Relaxed structures: SnTe

Superlattices of SnTe and ZnTe were built with (111) interfaces. Each has n planes of Sn and then n of Zn, and n was varied. Each stands free: its atoms and lattice relaxed, so the two kinds of layer share one in-plane lattice. The two pure crystals are given unstrained, in the same structure.

SnTe (Fm-3m), relaxed in SG4 (VASP):
{"group": "Fm-3m", "cell": {"a": 6.258}, "sites": [["Sn", "4a", 0, 0, 0], ["Te", "4b", 0, 0, 0.5]]}

ZnSnTe2 (R-3m), 1 + 1 superlattice, unstable to distortion according to a learned potential, relaxed in r2SCAN (VASP):
{"group": "R-3m", "cell": {"a": 4.262, "c": 21.01}, "sites": [["Sn", "3b", 0, 0, 0.5], ["Te", "6c", 0, 0, 0.2589], ["Zn", "3a", 0, 0, 0]]}

ZnSnTe2 (R-3m), 1 + 1 superlattice, unstable to distortion according to a learned potential, relaxed in PBEsol (VASP):
{"group": "R-3m", "cell": {"a": 4.204, "c": 20.762}, "sites": [["Sn", "3b", 0, 0, 0.5], ["Te", "6c", 0, 0, 0.2593], ["Zn", "3a", 0, 0, 0]]}

ZnSnTe2 (R-3m), 1 + 1 superlattice, unstable to distortion according to a learned potential, relaxed in LDA (GPAW):
{"group": "R-3m", "cell": {"a": 4.148, "c": 20.548}, "sites": [["Sn", "3b", 0, 0, 0.5], ["Te", "6c", 0, 0, 0.2595], ["Zn", "3a", 0, 0, 0]]}

ZnSnTe2 (R-3m), 1 + 1 superlattice, unstable to distortion according to a learned potential, relaxed in SG4 (VASP):
{"group": "R-3m", "cell": {"a": 4.179, "c": 20.693}, "sites": [["Sn", "3b", 0, 0, 0.5], ["Te", "6c", 0, 0, 0.2594], ["Zn", "3a", 0, 0, 0]]}

ZnSnTe2 (R-3m), 2 + 2 superlattice, unstable to distortion according to a learned potential, relaxed in r2SCAN (VASP):
{"group": "R-3m", "cell": {"a": 4.26, "c": 42.118}, "sites": [["Sn", "6c", 0, 0, 0.3794], ["Te", "3a", 0, 0, 0], ["Te", "3b", 0, 0, 0.5], ["Te", "6c", 0, 0, 0.2416], ["Zn", "6c", 0, 0, 0.1291]]}

ZnSnTe2 (R-3m), 2 + 2 superlattice, unstable to distortion according to a learned potential, relaxed in PBEsol (VASP):
{"group": "R-3m", "cell": {"a": 4.205, "c": 41.639}, "sites": [["Sn", "6c", 0, 0, 0.1203], ["Te", "3a", 0, 0, 0], ["Te", "3b", 0, 0, 0.5], ["Te", "6c", 0, 0, 0.259], ["Zn", "6c", 0, 0, 0.3706]]}

ZnSnTe2 (R-3m), 2 + 2 superlattice, unstable to distortion according to a learned potential, relaxed in SG4 (VASP):
{"group": "R-3m", "cell": {"a": 4.181, "c": 41.491}, "sites": [["Sn", "6c", 0, 0, 0.1202], ["Te", "3a", 0, 0, 0], ["Te", "3b", 0, 0, 0.5], ["Te", "6c", 0, 0, 0.2591], ["Zn", "6c", 0, 0, 0.3705]]}

ZnSnTe2 (P-3m1), 3 + 3 superlattice, unstable to distortion according to a learned potential, relaxed in PBEsol (VASP):
{"group": "P-3m1", "cell": {"a": 4.207, "c": 20.824}, "sites": [["Sn", "1b", 0, 0, 0.5], ["Sn", "2d", "1/3", "2/3", 0.6852], ["Te", "2c", 0, 0, 0.2247], ["Te", "2d", "1/3", "2/3", 0.4079], ["Te", "2d", "1/3", "2/3", 0.9234], ["Zn", "1a", 0, 0, 0], ["Zn", "2d", "1/3", "2/3", 0.147]]}

ZnSnTe2 (P-3m1), 3 + 3 superlattice, unstable to distortion according to a learned potential, relaxed in SG4 (VASP):
{"group": "P-3m1", "cell": {"a": 4.186, "c": 20.739}, "sites": [["Sn", "1b", 0, 0, 0.5], ["Sn", "2d", "1/3", "2/3", 0.6854], ["Te", "2c", 0, 0, 0.2241], ["Te", "2d", "1/3", "2/3", 0.4076], ["Te", "2d", "1/3", "2/3", 0.9237], ["Zn", "1a", 0, 0, 0], ["Zn", "2d", "1/3", "2/3", 0.1471]]}

ZnTe (Fm-3m), unstable to distortion according to a learned potential, relaxed in r2SCAN (VASP):
{"group": "Fm-3m", "cell": {"a": 5.73}, "sites": [["Te", "4b", 0, 0, 0.5], ["Zn", "4a", 0, 0, 0]]}

ZnTe (Fm-3m), unstable to distortion according to a learned potential, relaxed in LDA (GPAW):
{"group": "Fm-3m", "cell": {"a": 5.586}, "sites": [["Te", "4b", 0, 0, 0.5], ["Zn", "4a", 0, 0, 0]]}

ZnTe (Fm-3m), unstable to distortion according to a learned potential, relaxed in SG4 (VASP):
{"group": "Fm-3m", "cell": {"a": 5.639}, "sites": [["Te", "4b", 0, 0, 0.5], ["Zn", "4a", 0, 0, 0]]}
